Relaxed structures: In3Ga5Se5S3

Biaxial strain was applied to In3Ga5Se5S3 in the (0001) plane. Positive strain is tensile. Indices refer to the conventional cell of the ordered crystal (P3m1). The atoms and the rest of the lattice relaxed, so that the only stress is the imposed one.

In3Ga5Se5S3 (P3m1), relaxed in LDA (SIESTA):
{"group": "P3m1", "cell": {"a": 3.768, "c": 31.119}, "sites": [["Ga", "1a", 0, 0, 0.2071], ["Ga", "1a", 0, 0, 0.2845], ["Ga", "1b", "1/3", "2/3", 0.0371], ["Ga", "1b", "1/3", "2/3", 0.4547], ["Ga", "1b", "1/3", "2/3", 0.9596], ["In", "1a", 0, 0, 0.7124], ["In", "1a", 0, 0, 0.8007], ["In", "1b", "1/3", "2/3", 0.5375], ["S", "1a", 0, 0, 0.9276], ["S", "1c", "2/3", "1/3", 0.6725], ["S", "1c", "2/3", "1/3", 0.8405], ["Se", "1a", 0, 0, 0.0745], ["Se", "1a", 0, 0, 0.417], ["Se", "1a", 0, 0, 0.5827], ["Se", "1c", "2/3", "1/3", 0.1697], ["Se", "1c", "2/3", "1/3", 0.3219]]}

In3Ga5Se5S3 (P3m1), -0.75% biaxial strain in the (0001) plane, relaxed in r2SCAN+D3(BJ) (our DFT code):
{"group": "P3m1", "cell": {"a": 3.763, "c": 32.519}, "sites": [["Ga", "1a", 0, 0, 0.2085], ["Ga", "1a", 0, 0, 0.2832], ["Ga", "1b", "1/3", "2/3", 0.0365], ["Ga", "1b", "1/3", "2/3", 0.4554], ["Ga", "1b", "1/3", "2/3", 0.9616], ["In", "1a", 0, 0, 0.7136], ["In", "1a", 0, 0, 0.7992], ["In", "1b", "1/3", "2/3", 0.5355], ["S", "1a", 0, 0, 0.9315], ["S", "1c", "2/3", "1/3", 0.6758], ["S", "1c", "2/3", "1/3", 0.8371], ["Se", "1a", 0, 0, 0.0718], ["Se", "1a", 0, 0, 0.4198], ["Se", "1a", 0, 0, 0.5787], ["Se", "1c", "2/3", "1/3", 0.1731], ["Se", "1c", "2/3", "1/3", 0.3186]]}

In3Ga5Se5S3 (P3m1), -0.75% biaxial strain in the (0001) plane, relaxed in rVV10 (our DFT code):
{"group": "P3m1", "cell": {"a": 3.85, "c": 32.343}, "sites": [["Ga", "1a", 0, 0, 0.2074], ["Ga", "1a", 0, 0, 0.284], ["Ga", "1b", "1/3", "2/3", 0.0372], ["Ga", "1b", "1/3", "2/3", 0.4547], ["Ga", "1b", "1/3", "2/3", 0.9604], ["In", "1a", 0, 0, 0.7127], ["In", "1a", 0, 0, 0.8003], ["In", "1b", "1/3", "2/3", 0.5368], ["S", "1a", 0, 0, 0.9297], ["S", "1c", "2/3", "1/3", 0.6744], ["S", "1c", "2/3", "1/3", 0.8385], ["Se", "1a", 0, 0, 0.0735], ["Se", "1a", 0, 0, 0.4181], ["Se", "1a", 0, 0, 0.5808], ["Se", "1c", "2/3", "1/3", 0.171], ["Se", "1c", "2/3", "1/3", 0.3204]]}

In3Ga5Se5S3 (P3m1), -0.75% biaxial strain in the (0001) plane, relaxed in HSE06+D3(BJ) (our DFT code):
{"group": "P3m1", "cell": {"a": 3.734, "c": 31.672}, "sites": [["Ga", "1a", 0, 0, 0.2078], ["Ga", "1a", 0, 0, 0.2844], ["Ga", "1b", "1/3", "2/3", 0.0376], ["Ga", "1b", "1/3", "2/3", 0.4546], ["Ga", "1b", "1/3", "2/3", 0.9608], ["In", "1a", 0, 0, 0.7122], ["In", "1a", 0, 0, 0.7994], ["In", "1b", "1/3", "2/3", 0.5365], ["S", "1a", 0, 0, 0.9299], ["S", "1c", "2/3", "1/3", 0.6736], ["S", "1c", "2/3", "1/3", 0.8381], ["Se", "1a", 0, 0, 0.0741], ["Se", "1a", 0, 0, 0.4181], ["Se", "1a", 0, 0, 0.5807], ["Se", "1c", "2/3", "1/3", 0.1713], ["Se", "1c", "2/3", "1/3", 0.3209]]}

In3Ga5Se5S3 (P3m1), -0.75% biaxial strain in the (0001) plane, relaxed in LDA (SIESTA):
{"group": "P3m1", "cell": {"a": 3.74, "c": 31.3}, "sites": [["Ga", "1a", 0, 0, 0.2074], ["Ga", "1a", 0, 0, 0.2843], ["Ga", "1b", "1/3", "2/3", 0.0368], ["Ga", "1b", "1/3", "2/3", 0.455], ["Ga", "1b", "1/3", "2/3", 0.9598], ["In", "1a", 0, 0, 0.7126], ["In", "1a", 0, 0, 0.8003], ["In", "1b", "1/3", "2/3", 0.5372], ["S", "1a", 0, 0, 0.9276], ["S", "1c", "2/3", "1/3", 0.6724], ["S", "1c", "2/3", "1/3", 0.8404], ["Se", "1a", 0, 0, 0.0745], ["Se", "1a", 0, 0, 0.4171], ["Se", "1a", 0, 0, 0.5827], ["Se", "1c", "2/3", "1/3", 0.1698], ["Se", "1c", "2/3", "1/3", 0.322]]}

In3Ga5Se5S3 (P3m1), +0.75% biaxial strain in the (0001) plane, relaxed in rVV10 (our DFT code):
{"group": "P3m1", "cell": {"a": 3.908, "c": 31.998}, "sites": [["Ga", "1a", 0, 0, 0.207], ["Ga", "1a", 0, 0, 0.2845], ["Ga", "1b", "1/3", "2/3", 0.0375], ["Ga", "1b", "1/3", "2/3", 0.4543], ["Ga", "1b", "1/3", "2/3", 0.9598], ["In", "1a", 0, 0, 0.7123], ["In", "1a", 0, 0, 0.8009], ["In", "1b", "1/3", "2/3", 0.5373], ["S", "1a", 0, 0, 0.9298], ["S", "1c", "2/3", "1/3", 0.6745], ["S", "1c", "2/3", "1/3", 0.8384], ["Se", "1a", 0, 0, 0.0735], ["Se", "1a", 0, 0, 0.418], ["Se", "1a", 0, 0, 0.5808], ["Se", "1c", "2/3", "1/3", 0.171], ["Se", "1c", "2/3", "1/3", 0.3205]]}

In3Ga5Se5S3 (P3m1), +0.75% biaxial strain in the (0001) plane, relaxed in HSE06+D3(BJ) (our DFT code):
{"group": "P3m1", "cell": {"a": 3.791, "c": 31.375}, "sites": [["Ga", "1a", 0, 0, 0.2073], ["Ga", "1a", 0, 0, 0.2848], ["Ga", "1b", "1/3", "2/3", 0.0379], ["Ga", "1b", "1/3", "2/3", 0.4543], ["Ga", "1b", "1/3", "2/3", 0.9602], ["In", "1a", 0, 0, 0.7119], ["In", "1a", 0, 0, 0.8], ["In", "1b", "1/3", "2/3", 0.5371], ["S", "1a", 0, 0, 0.9299], ["S", "1c", "2/3", "1/3", 0.6739], ["S", "1c", "2/3", "1/3", 0.8379], ["Se", "1a", 0, 0, 0.0738], ["Se", "1a", 0, 0, 0.4182], ["Se", "1a", 0, 0, 0.5807], ["Se", "1c", "2/3", "1/3", 0.1714], ["Se", "1c", "2/3", "1/3", 0.3207]]}

In3Ga5Se5S3 (P3m1), +0.75% biaxial strain in the (0001) plane, relaxed in LDA (SIESTA):
{"group": "P3m1", "cell": {"a": 3.796, "c": 30.928}, "sites": [["Ga", "1a", 0, 0, 0.2067], ["Ga", "1a", 0, 0, 0.2846], ["Ga", "1b", "1/3", "2/3", 0.0374], ["Ga", "1b", "1/3", "2/3", 0.4544], ["Ga", "1b", "1/3", "2/3", 0.9594], ["In", "1a", 0, 0, 0.7122], ["In", "1a", 0, 0, 0.8011], ["In", "1b", "1/3", "2/3", 0.5377], ["S", "1a", 0, 0, 0.9277], ["S", "1c", "2/3", "1/3", 0.6726], ["S", "1c", "2/3", "1/3", 0.8406], ["Se", "1a", 0, 0, 0.0746], ["Se", "1a", 0, 0, 0.4169], ["Se", "1a", 0, 0, 0.5828], ["Se", "1c", "2/3", "1/3", 0.1695], ["Se", "1c", "2/3", "1/3", 0.3218]]}

In3Ga5Se5S3 (P3m1), +1.5% biaxial strain in the (0001) plane, relaxed in rVV10 (our DFT code):
{"group": "P3m1", "cell": {"a": 3.937, "c": 31.807}, "sites": [["Ga", "1a", 0, 0, 0.2067], ["Ga", "1a", 0, 0, 0.2847], ["Ga", "1b", "1/3", "2/3", 0.0378], ["Ga", "1b", "1/3", "2/3", 0.454], ["Ga", "1b", "1/3", "2/3", 0.9595], ["In", "1a", 0, 0, 0.712], ["In", "1a", 0, 0, 0.8012], ["In", "1b", "1/3", "2/3", 0.5376], ["S", "1a", 0, 0, 0.9298], ["S", "1c", "2/3", "1/3", 0.6745], ["S", "1c", "2/3", "1/3", 0.8385], ["Se", "1a", 0, 0, 0.0735], ["Se", "1a", 0, 0, 0.418], ["Se", "1a", 0, 0, 0.5808], ["Se", "1c", "2/3", "1/3", 0.1709], ["Se", "1c", "2/3", "1/3", 0.3205]]}

In3Ga5Se5S3 (P3m1), +1.5% biaxial strain in the (0001) plane, relaxed in HSE06+D3(BJ) (our DFT code):
{"group": "P3m1", "cell": {"a": 3.819, "c": 31.222}, "sites": [["Ga", "1a", 0, 0, 0.207], ["Ga", "1a", 0, 0, 0.2849], ["Ga", "1b", "1/3", "2/3", 0.0381], ["Ga", "1b", "1/3", "2/3", 0.4542], ["Ga", "1b", "1/3", "2/3", 0.96], ["In", "1a", 0, 0, 0.7117], ["In", "1a", 0, 0, 0.8003], ["In", "1b", "1/3", "2/3", 0.5374], ["S", "1a", 0, 0, 0.93], ["S", "1c", "2/3", "1/3", 0.6741], ["S", "1c", "2/3", "1/3", 0.8378], ["Se", "1a", 0, 0, 0.0737], ["Se", "1a", 0, 0, 0.4183], ["Se", "1a", 0, 0, 0.5807], ["Se", "1c", "2/3", "1/3", 0.1714], ["Se", "1c", "2/3", "1/3", 0.3206]]}

In3Ga5Se5S3 (P3m1), +1.5% biaxial strain in the (0001) plane, relaxed in LDA (SIESTA):
{"group": "P3m1", "cell": {"a": 3.825, "c": 30.739}, "sites": [["Ga", "1a", 0, 0, 0.2065], ["Ga", "1a", 0, 0, 0.2848], ["Ga", "1b", "1/3", "2/3", 0.0377], ["Ga", "1b", "1/3", "2/3", 0.454], ["Ga", "1b", "1/3", "2/3", 0.9592], ["In", "1a", 0, 0, 0.7119], ["In", "1a", 0, 0, 0.8014], ["In", "1b", "1/3", "2/3", 0.5379], ["S", "1a", 0, 0, 0.9278], ["S", "1c", "2/3", "1/3", 0.6726], ["S", "1c", "2/3", "1/3", 0.8406], ["Se", "1a", 0, 0, 0.0747], ["Se", "1a", 0, 0, 0.4167], ["Se", "1a", 0, 0, 0.5827], ["Se", "1c", "2/3", "1/3", 0.1695], ["Se", "1c", "2/3", "1/3", 0.3219]]}

In3Ga5Se5S3 (P3m1), +1.5% biaxial strain in the (0001) plane, other dimensions held, relaxed in rVV10 (our DFT code):
{"group": "P3m1", "cell": {"a": 3.937, "c": 32.177}, "sites": [["Ga", "1a", 0, 0, 0.2071], ["Ga", "1a", 0, 0, 0.2845], ["Ga", "1b", "1/3", "2/3", 0.0373], ["Ga", "1b", "1/3", "2/3", 0.4546], ["Ga", "1b", "1/3", "2/3", 0.9598], ["In", "1a", 0, 0, 0.7123], ["In", "1a", 0, 0, 0.8007], ["In", "1b", "1/3", "2/3", 0.5374], ["S", "1a", 0, 0, 0.9302], ["S", "1c", "2/3", "1/3", 0.6752], ["S", "1c", "2/3", "1/3", 0.8376], ["Se", "1a", 0, 0, 0.0727], ["Se", "1a", 0, 0, 0.4188], ["Se", "1a", 0, 0, 0.5802], ["Se", "1c", "2/3", "1/3", 0.1717], ["Se", "1c", "2/3", "1/3", 0.3199]]}

In3Ga5Se5S3 (P3m1), +1.5% biaxial strain in the (0001) plane, other dimensions held, relaxed in HSE06+D3(BJ) (our DFT code):
{"group": "P3m1", "cell": {"a": 3.819, "c": 31.53}, "sites": [["Ga", "1a", 0, 0, 0.2075], ["Ga", "1a", 0, 0, 0.2847], ["Ga", "1b", "1/3", "2/3", 0.0378], ["Ga", "1b", "1/3", "2/3", 0.4545], ["Ga", "1b", "1/3", "2/3", 0.9603], ["In", "1a", 0, 0, 0.7118], ["In", "1a", 0, 0, 0.7998], ["In", "1b", "1/3", "2/3", 0.5371], ["S", "1a", 0, 0, 0.9305], ["S", "1c", "2/3", "1/3", 0.6745], ["S", "1c", "2/3", "1/3", 0.8371], ["Se", "1a", 0, 0, 0.0732], ["Se", "1a", 0, 0, 0.4189], ["Se", "1a", 0, 0, 0.58], ["Se", "1c", "2/3", "1/3", 0.1721], ["Se", "1c", "2/3", "1/3", 0.3201]]}

In3Ga5Se5S3 (P3m1), +1.5% biaxial strain in the (0001) plane, other dimensions held, relaxed in LDA (SIESTA):
{"group": "P3m1", "cell": {"a": 3.825, "c": 31.121}, "sites": [["Ga", "1a", 0, 0, 0.2069], ["Ga", "1a", 0, 0, 0.2845], ["Ga", "1b", "1/3", "2/3", 0.0371], ["Ga", "1b", "1/3", "2/3", 0.4547], ["Ga", "1b", "1/3", "2/3", 0.9594], ["In", "1a", 0, 0, 0.7123], ["In", "1a", 0, 0, 0.8009], ["In", "1b", "1/3", "2/3", 0.5377], ["S", "1a", 0, 0, 0.9283], ["S", "1c", "2/3", "1/3", 0.6734], ["S", "1c", "2/3", "1/3", 0.8397], ["Se", "1a", 0, 0, 0.0738], ["Se", "1a", 0, 0, 0.4177], ["Se", "1a", 0, 0, 0.5821], ["Se", "1c", "2/3", "1/3", 0.1703], ["Se", "1c", "2/3", "1/3", 0.3212]]}
